Computed properties of TaNbSe5 (Pmm2)

This crystal was built from TaNbO5 (Pmm2; itself made from Ta2O5 by substitution) by replacing O by Se.

Method
Structure relaxed by PBE in the program VASP. Relaxed separately: the machine-learned potential MACE-MPA-0.

Computing times, on virtual CPUs of a shared server
Method | k-points | One run
PBE (VASP) | 7×4×4 | 3.8 min on 8 CPUs
MACE-MPA-0 | n/a | under 1 s on 1 CPU
One run is the wall time to compute the 14-atom cell from scratch, at fixed geometry with those k-points, plus any analysis of its bands, orbitals and charges, which differs between methods.

A machine-learned potential finds that this structure, once disturbed, distorts and gains at least 122 meV per atom. The density of states is a broadened average over interpolated bands, and can be 20% or more from the value at the Fermi level itself.

Structure
The crystal is orthorhombic (Pmm2). Its primitive cell in fractional coordinates:
a, b, c = 4.928, 9.432, 8.02 Å; α, β, γ = 90°, 90°, 90°
Se 0.5 0.7008 0.9471
Se 0.5 0.2992 0.9471
Se 0.5 0.5 0.4622
Se 0.5 0 0.5639
Se 0 0.7196 0.6645
Se 0 0.5 0.1519
Se 0 0.1606 0.2866
Se 0 0.2804 0.6645
Se 0 0 0.8906
Se 0 0.8394 0.2866
Nb 0 0.5 0.476
Nb 0 0 0.5602
Ta 0 0.7472 0.0124
Ta 0 0.2528 0.0124

Properties
Property | Method and value
Formation energy (eV/atom) | PBE gives −0.386, MACE-MPA-0 gives −0.375
Volume per atom (Å³) | PBE gives 26.63, MACE-MPA-0 gives 26.87
Density of states within 0.4 eV of E_F (states/eV per atom) | PBE gives 0.47

It has no band gap in PBE, and the states at the Fermi level are mainly Se p and Nb d.

Stability
At 0 K, MACE-MPA-0 finds it unstable, with imaginary vibration at the zone centre (down to 60i cm⁻¹).